Relaxed structures: TaReSe4

In TaReSe4, every Se atom was replaced by S or Te. Each began in the structure of TaReSe4, and the atoms and the lattice relaxed within its symmetry.

TaReSe4 (P-6m2), unstable to distortion according to a learned potential, relaxed in rev-vdW-DF2 (VASP):
{"group": "P-6m2", "cell": {"a": 3.418, "c": 12.507}, "sites": [["Re", "1d", "1/3", "2/3", 0.5], ["Se", "2g", 0, 0, 0.3733], ["Se", "2h", "1/3", "2/3", 0.1351], ["Ta", "1a", 0, 0, 0]]}

TaReS4 (P-6m2), unstable to distortion according to a learned potential, relaxed in rev-vdW-DF2 (VASP):
{"group": "P-6m2", "cell": {"a": 3.286, "c": 11.847}, "sites": [["Re", "1d", "1/3", "2/3", 0.5], ["S", "2g", 0, 0, 0.3754], ["S", "2h", "1/3", "2/3", 0.1332], ["Ta", "1a", 0, 0, 0]]}

TaReS4 (P-6m2), held on the lattice of TaReSe4, relaxed in rev-vdW-DF2 (VASP):
{"group": "P-6m2", "cell": {"a": 3.417, "c": 12.512}, "sites": [["Re", "1d", "1/3", "2/3", 0.5], ["S", "2g", 0, 0, 0.3859], ["S", "2h", "1/3", "2/3", 0.1231], ["Ta", "1a", 0, 0, 0]]}
